Crystal record: ZrRh2Li (P4/mmm)

ZrRh2Li was derived from ZrRh2Cu (P4/mmm) by replacing Cu by Li.

r2SCAN: meta-GGA DFT (our DFT code), gave the structure
HSE06: hybrid DFT (our DFT code), relaxed for itself
PBEsol: plane-wave DFT (our DFT code), relaxed for itself
RPA@r2SCAN: random-phase approximation (VASP), at the r2SCAN geometry

Computing times, on virtual CPUs of a shared AMD EPYC server
Method | k-points | One run
r2SCAN (our DFT code) | 10×10×11 | 26 s on 1 CPU
PBEsol (our DFT code) | 10×10×11 | 28 s on 1 CPU
TM (VASP) | 10×10×11 | not given
SCAN (VASP) | 10×10×11 | not given
HSE06 (our DFT code) | 8×8×9 | 22 s on 4 CPUs
HSE12s (our DFT code) | 8×8×9 | 23 s on 4 CPUs
RPA@r2SCAN (VASP) | n/a | not given
One run is the wall time to compute the 4-atom cell from scratch, at fixed geometry with those k-points, plus any analysis of its bands, orbitals and charges, which differs between methods. The RPA's time for a cell covers about twenty starts of its program, on the primitive cell and several k-meshes, which count as one run.

The RPA's numerical error is about 5 meV per atom in a crystal with a clear gap and 15 in one without, or at times three times that, so it doesn't resolve smaller differences. The Fermi velocity is from interpolated bands, which at times puts it 10 to 20% too low. HSE06 tends to make a metal's bands too wide and its moments too large, so a GGA is often nearer to measurement. The density of states is a broadened average over interpolated bands, and can be 20% or more from the value at the Fermi level itself.

The crystal is tetragonal (P4/mmm). Its primitive cell in extended XYZ format, in Å:
4
Lattice="4.1655 0 0 0 4.1655 0 0 0 3.4465" pbc="T T T"
Li 2.083 2.083 0
Zr 0 0 0
Rh 0 2.083 1.723
Rh 2.083 0 1.723

Property | r2SCAN | HSE06 | PBEsol | RPA@r2SCAN
Formation energy (eV/atom) | −0.639 | −0.782 | −0.579 | −0.571
Volume per atom (Å³) | 14.95 | 14.78 | 14.65 | n/a
Bulk modulus (GPa) | n/a | 154 | 155 | n/a
Density of states at E_F (states/eV per atom) | 0.42 | 0.34 | 0.44 | n/a
Shear modulus (GPa) | n/a | 63 | 63 | n/a
Debye temperature from elasticity (K) | n/a | 369 | 370 | n/a
Highest phonon at Γ (cm⁻¹) | 445 | 450 | 456 | n/a
Mean Fermi velocity (10⁵ m/s) | 5.4 | 6.6 | 5.1 | n/a

It has no band gap in r2SCAN, and the states at the Fermi level are mainly Rh d and Zr d. It has none in HSE06 or HSE12s either.

At 0 K, r2SCAN finds no imaginary vibration at the zone centre.